Relaxed structures: Cd2AsBr

A second layer was laid on a sheet of Cd2AsBr, in different stackings. The atoms and the in-plane lattice relaxed, and the threefold axis kept the layers from sliding.

A sheet of Cd2AsBr, relaxed in PBE+D3(BJ) (Quantum ESPRESSO):
4
Lattice="4.4588 0 0 -2.2294 3.8615 0 0 0 17.0407" pbc="T T F"
As 2.229 1.287 6.63
Cd 0 2.574 6.62
Cd 2.229 1.287 9.198
Br 0 0 10.473

A sheet of Cd2AsBr, two layers, parallel, Cd over Br, relaxed in PBE+D3(BJ) (Quantum ESPRESSO):
8
Lattice="4.4638 0 0 -2.2319 3.8658 0 0 0 24.4262" pbc="T T F"
As 0 0 6.728
Cd 2.232 1.289 6.724
Cd 0 0 9.29
Br 0 2.577 10.561
Cd 0 2.577 13.804
As 2.232 1.289 13.886
Cd 2.232 1.289 16.445
Br 0 0 17.72

A sheet of Cd2AsBr, two layers, parallel, Cd over Cd, relaxed in PBE+D3(BJ) (Quantum ESPRESSO):
8
Lattice="4.4625 0 0 -2.2312 3.8646 0 0 0 23.7262" pbc="T T F"
As 0 0 6.516
Cd 2.231 1.288 6.52
Cd 0 0 9.08
Br 0 2.576 10.346
Cd 2.231 1.288 13.329
As 0 0 13.388
Cd 0 0 15.952
Br 0 2.576 17.225

A sheet of Cd2AsBr, two layers, turned 180°, Cd over Br, relaxed in PBE+D3(BJ) (Quantum ESPRESSO):
8
Lattice="4.4653 0 0 -2.2327 3.8671 0 0 0 24.4262" pbc="T T F"
As 0 0 6.738
Cd 2.233 1.289 6.734
Cd 0 0 9.3
Br 0 2.578 10.562
Cd 0 2.578 13.797
As 0 0 13.879
Cd 0 0 16.438
Br 2.233 1.289 17.711

A sheet of Cd2AsBr, two layers, turned 180°, Cd over Cd, relaxed in PBE+D3(BJ) (Quantum ESPRESSO):
8
Lattice="4.4553 0 0 -2.2277 3.8584 0 0 0 24.4262" pbc="T T F"
As 0 0 6.539
Cd 2.228 1.286 6.539
Cd 0 0 9.101
Br 0 2.572 10.389
Cd 2.228 1.286 13.983
As 0 2.572 14.064
Cd 0 2.572 16.631
Br 0 0 17.912
